Relaxed structures: Ti5Pd

In Ti5Pd, every Pd atom was replaced by Zn, Rh or Ir. Each began in the structure of Ti5Pd, and the atoms and the lattice relaxed within its symmetry.

Ti5Pd (P4/mmm), relaxed in BEEF-vdW (VASP):
{"group": "P4/mmm", "cell": {"a": 2.935, "c": 11.715}, "sites": [["Pd", "1d", 0.5, 0.5, 0.5], ["Ti", "1a", 0, 0, 0], ["Ti", "2g", 0, 0, 0.3397], ["Ti", "2h", 0.5, 0.5, 0.1748]]}

Ti5Zn (P4/mmm), relaxed in PBEsol (our DFT code):
{"group": "P4/mmm", "cell": {"a": 2.851, "c": 11.917}, "sites": [["Ti", "1a", 0, 0, 0], ["Ti", "2g", 0, 0, 0.3405], ["Ti", "2h", 0.5, 0.5, 0.1718], ["Zn", "1d", 0.5, 0.5, 0.5]]}

Ti5Zn (P4/mmm), relaxed in BEEF-vdW (VASP):
{"group": "P4/mmm", "cell": {"a": 2.889, "c": 12.08}, "sites": [["Ti", "1a", 0, 0, 0], ["Ti", "2g", 0, 0, 0.3384], ["Ti", "2h", 0.5, 0.5, 0.1712], ["Zn", "1d", 0.5, 0.5, 0.5]]}

Ti5Rh (P4/mmm), relaxed in BEEF-vdW (VASP):
{"group": "P4/mmm", "cell": {"a": 3.048, "c": 10.609}, "sites": [["Rh", "1d", 0.5, 0.5, 0.5], ["Ti", "1a", 0, 0, 0], ["Ti", "2g", 0, 0, 0.3487], ["Ti", "2h", 0.5, 0.5, 0.1799]]}

Ti5Ir (P4/mmm), relaxed in BEEF-vdW (VASP):
{"group": "P4/mmm", "cell": {"a": 3.051, "c": 10.592}, "sites": [["Ir", "1d", 0.5, 0.5, 0.5], ["Ti", "1a", 0, 0, 0], ["Ti", "2g", 0, 0, 0.3482], ["Ti", "2h", 0.5, 0.5, 0.1795]]}
